Relaxed structures: RbK2I3

In RbK2I3, every I atom was replaced by Cl or Br. Each began in the structure of RbK2I3, and the atoms and the lattice relaxed within its symmetry.

RbK2I3 (P-3m1), relaxed in PBEsol (VASP):
{"group": "P-3m1", "cell": {"a": 5.024, "c": 12.324}, "sites": [["I", "1b", 0, 0, 0.5], ["I", "2d", "1/3", "2/3", 0.8234], ["K", "2d", "1/3", "2/3", 0.3382], ["Rb", "1a", 0, 0, 0]]}

RbK2I3 (P-3m1), relaxed in mBEEF (VASP):
{"group": "P-3m1", "cell": {"a": 5.122, "c": 12.58}, "sites": [["I", "1b", 0, 0, 0.5], ["I", "2d", "1/3", "2/3", 0.8227], ["K", "2d", "1/3", "2/3", 0.3385], ["Rb", "1a", 0, 0, 0]]}

RbK2Cl3 (P-3m1), relaxed in HSE06 (VASP):
{"group": "P-3m1", "cell": {"a": 4.559, "c": 11.184}, "sites": [["Cl", "1b", 0, 0, 0.5], ["Cl", "2d", "1/3", "2/3", 0.8226], ["K", "2d", "1/3", "2/3", 0.3386], ["Rb", "1a", 0, 0, 0]]}

RbK2Cl3 (P-3m1), relaxed in PBEsol (VASP):
{"group": "P-3m1", "cell": {"a": 4.484, "c": 11.006}, "sites": [["Cl", "1b", 0, 0, 0.5], ["Cl", "2d", "1/3", "2/3", 0.8225], ["K", "2d", "1/3", "2/3", 0.3387], ["Rb", "1a", 0, 0, 0]]}

RbK2Cl3 (P-3m1), relaxed in r2SCAN (VASP):
{"group": "P-3m1", "cell": {"a": 4.517, "c": 11.101}, "sites": [["Cl", "1b", 0, 0, 0.5], ["Cl", "2d", "1/3", "2/3", 0.8215], ["K", "2d", "1/3", "2/3", 0.3392], ["Rb", "1a", 0, 0, 0]]}

RbK2Cl3 (P-3m1), relaxed in mBEEF (VASP):
{"group": "P-3m1", "cell": {"a": 4.553, "c": 11.179}, "sites": [["Cl", "1b", 0, 0, 0.5], ["Cl", "2d", "1/3", "2/3", 0.8216], ["K", "2d", "1/3", "2/3", 0.3391], ["Rb", "1a", 0, 0, 0]]}

RbK2Br3 (P-3m1), relaxed in HSE06 (VASP):
{"group": "P-3m1", "cell": {"a": 4.787, "c": 11.734}, "sites": [["Br", "1b", 0, 0, 0.5], ["Br", "2d", "1/3", "2/3", 0.8231], ["K", "2d", "1/3", "2/3", 0.3384], ["Rb", "1a", 0, 0, 0]]}

RbK2Br3 (P-3m1), relaxed in PBEsol (VASP):
{"group": "P-3m1", "cell": {"a": 4.702, "c": 11.534}, "sites": [["Br", "1b", 0, 0, 0.5], ["Br", "2d", "1/3", "2/3", 0.8229], ["K", "2d", "1/3", "2/3", 0.3385], ["Rb", "1a", 0, 0, 0]]}

RbK2Br3 (P-3m1), relaxed in mBEEF (VASP):
{"group": "P-3m1", "cell": {"a": 4.776, "c": 11.724}, "sites": [["Br", "1b", 0, 0, 0.5], ["Br", "2d", "1/3", "2/3", 0.822], ["K", "2d", "1/3", "2/3", 0.339], ["Rb", "1a", 0, 0, 0]]}

RbK2Br3 (P-3m1), held on the lattice of RbK2I3, relaxed in HSE06 (VASP):
{"group": "P-3m1", "cell": {"a": 5.123, "c": 12.564}, "sites": [["Br", "1b", 0, 0, 0.5], ["Br", "2d", "1/3", "2/3", 0.8255], ["K", "2d", "1/3", "2/3", 0.3372], ["Rb", "1a", 0, 0, 0]]}

RbK2Br3 (P-3m1), held on the lattice of RbK2I3, relaxed in PBEsol (VASP):
{"group": "P-3m1", "cell": {"a": 5.024, "c": 12.324}, "sites": [["Br", "1b", 0, 0, 0.5], ["Br", "2d", "1/3", "2/3", 0.8255], ["K", "2d", "1/3", "2/3", 0.3372], ["Rb", "1a", 0, 0, 0]]}

RbK2Br3 (P-3m1), held on the lattice of RbK2I3, relaxed in r2SCAN (VASP):
{"group": "P-3m1", "cell": {"a": 5.085, "c": 12.484}, "sites": [["Br", "1b", 0, 0, 0.5], ["Br", "2d", "1/3", "2/3", 0.8246], ["K", "2d", "1/3", "2/3", 0.3377], ["Rb", "1a", 0, 0, 0]]}

RbK2Br3 (P-3m1), held on the lattice of RbK2I3, relaxed in mBEEF (VASP):
{"group": "P-3m1", "cell": {"a": 5.122, "c": 12.58}, "sites": [["Br", "1b", 0, 0, 0.5], ["Br", "2d", "1/3", "2/3", 0.8236], ["K", "2d", "1/3", "2/3", 0.3382], ["Rb", "1a", 0, 0, 0]]}
